Relaxed structures: Ti2VMoS8

In Ti2VMoS8, every V atom was replaced by Nb, Sn, Ta or W. Each began in the structure of Ti2VMoS8, and the atoms and the lattice relaxed within its symmetry.

Ti2NbMoS8 (Pmm2), relaxed in rev-vdW-DF2 (VASP):
{"group": "Pmm2", "cell": {"a": 3.29, "b": 11.973, "c": 5.702}, "sites": [["Mo", "1c", 0.5, 0, 0.6642], ["Nb", "1a", 0, 0, 0.1708], ["S", "2g", 0, 0.1275, 0.8285], ["S", "2g", 0, 0.3737, 0.1662], ["S", "2h", 0.5, 0.1302, 0.3383], ["S", "2h", 0.5, 0.3738, 0.6664], ["Ti", "1b", 0, 0.5, 0.8332], ["Ti", "1d", 0.5, 0.5, 0.333]]}

Ti2SnMoS8 (Pmm2), relaxed in rev-vdW-DF2 (VASP):
{"group": "Pmm2", "cell": {"a": 3.344, "b": 11.82, "c": 6.006}, "sites": [["Mo", "1c", 0.5, 0, 0.6674], ["S", "2g", 0, 0.1313, 0.8069], ["S", "2g", 0, 0.3742, 0.1639], ["S", "2h", 0.5, 0.134, 0.3653], ["S", "2h", 0.5, 0.375, 0.6645], ["Sn", "1a", 0, 0, 0.1649], ["Ti", "1b", 0, 0.5, 0.8336], ["Ti", "1d", 0.5, 0.5, 0.3333]]}

Ti2TaMoS8 (Pmm2), relaxed in rev-vdW-DF2 (VASP):
{"group": "Pmm2", "cell": {"a": 3.286, "b": 12.037, "c": 5.698}, "sites": [["Mo", "1c", 0.5, 0, 0.6652], ["S", "2g", 0, 0.1273, 0.8291], ["S", "2g", 0, 0.3742, 0.1665], ["S", "2h", 0.5, 0.1295, 0.337], ["S", "2h", 0.5, 0.3743, 0.6666], ["Ta", "1a", 0, 0, 0.1697], ["Ti", "1b", 0, 0.5, 0.8334], ["Ti", "1d", 0.5, 0.5, 0.3333]]}

Ti2WMoS8 (Pmm2), relaxed in r2SCAN+rVV10 (VASP):
{"group": "Pmm2", "cell": {"a": 3.248, "b": 12.265, "c": 5.628}, "sites": [["Mo", "1c", 0.5, 0, 0.6673], ["S", "2g", 0, 0.1251, 0.8337], ["S", "2g", 0, 0.3763, 0.1672], ["S", "2h", 0.5, 0.1249, 0.3319], ["S", "2h", 0.5, 0.3763, 0.6672], ["Ti", "1b", 0, 0.5, 0.834], ["Ti", "1d", 0.5, 0.5, 0.334], ["W", "1a", 0, 0, 0.1647]]}

Ti2WMoS8 (Pmm2), relaxed in rev-vdW-DF2 (VASP):
{"group": "Pmm2", "cell": {"a": 3.239, "b": 12.15, "c": 5.611}, "sites": [["Mo", "1c", 0.5, 0, 0.6675], ["S", "2g", 0, 0.1274, 0.8337], ["S", "2g", 0, 0.3743, 0.1668], ["S", "2h", 0.5, 0.1273, 0.3326], ["S", "2h", 0.5, 0.3743, 0.6668], ["Ti", "1b", 0, 0.5, 0.8337], ["Ti", "1d", 0.5, 0.5, 0.3337], ["W", "1a", 0, 0, 0.1653]]}

Ti2SnMoS8 (Pmm2), held on the lattice of Ti2VMoS8, relaxed in r2SCAN+rVV10 (VASP):
{"group": "Pmm2", "cell": {"a": 3.253, "b": 12.116, "c": 5.648}, "sites": [["Mo", "1c", 0.5, 0, 0.6707], ["S", "2g", 0, 0.1305, 0.8094], ["S", "2g", 0, 0.375, 0.1682], ["S", "2h", 0.5, 0.1322, 0.3507], ["S", "2h", 0.5, 0.3753, 0.6686], ["Sn", "1a", 0, 0, 0.1649], ["Ti", "1b", 0, 0.5, 0.8353], ["Ti", "1d", 0.5, 0.5, 0.3353]]}

Ti2SnMoS8 (Pmm2), held on the lattice of Ti2VMoS8, relaxed in rev-vdW-DF2 (VASP):
{"group": "Pmm2", "cell": {"a": 3.245, "b": 11.903, "c": 5.631}, "sites": [["Mo", "1c", 0.5, 0, 0.6704], ["S", "2g", 0, 0.1347, 0.8067], ["S", "2g", 0, 0.372, 0.1682], ["S", "2h", 0.5, 0.137, 0.3543], ["S", "2h", 0.5, 0.3725, 0.6688], ["Sn", "1a", 0, 0, 0.163], ["Ti", "1b", 0, 0.5, 0.8352], ["Ti", "1d", 0.5, 0.5, 0.3354]]}
